Computed properties of Cd2ZnCl6 (C2/m)

The starting structure is that of CdCl2 (R-3m), with 1/3 of the Cd replaced by Zn in one ordered arrangement.

Structure relaxed by PBE+D3(BJ) in the program VASP. Also run on that structure: the hybrid HSE06@PBE (GPAW). Relaxed separately: the machine-learned potential PET-OMAD-S+D3(BJ).

Computing times, on virtual CPUs of a shared server
Method | k-points | One run
PBE+D3(BJ) (VASP) | 5×5×5 | not given
HSE06@PBE (GPAW) | 3×3×3 | 3.5 min on 2 CPUs
PET-OMAD-S+D3(BJ) | n/a | under 1 s on 1 CPU
One run is the wall time to compute the 9-atom cell from scratch, at fixed geometry with those k-points, plus any analysis of its bands, orbitals and charges, which differs between methods.

Band gap (eV): PBE+D3(BJ) gives 3.58, HSE06@PBE gives 4.88
Formation energy (eV/atom): PBE+D3(BJ) gives −1.177, PET-OMAD-S+D3(BJ) gives −1.174
Volume per atom (Å³): PBE+D3(BJ) gives 23.75, PET-OMAD-S+D3(BJ) gives 22.17
Bulk modulus (GPa): PET-OMAD-S+D3(BJ) gives 26
Harmonic-mean electron mass (m_e): PBE+D3(BJ) gives 0.375
Highest TO phonon at Γ (cm⁻¹): PBE+D3(BJ) gives 236, PET-OMAD-S+D3(BJ) gives 246

In PBE+D3(BJ) the gap is indirect; the valence edge is mainly Cl p; the conduction edge is mainly Cd s and Cl s. Local-orbital PBE+D3(BJ) in the program GPAW disagrees on the harmonic-mean electron mass, giving 0.707 m_e.

At 0 K, PBE+D3(BJ) finds no imaginary vibration at the zone centre.

data_Cd2ZnCl6
_symmetry_space_group_name_H-M 'C2/m'
_symmetry_Int_Tables_number 12
_cell_length_a 6.508
_cell_length_b 11.28
_cell_length_c 6.213
_cell_angle_alpha 90
_cell_angle_beta 110.38
_cell_angle_gamma 90
loop_
_atom_site_label
_atom_site_fract_x
_atom_site_fract_y
_atom_site_fract_z
Cl1 0.2383 0.1573 0.2448
Cl2 0.2334 0 0.7589
Zn1 0 0 0
Cd1 0 0.3329 0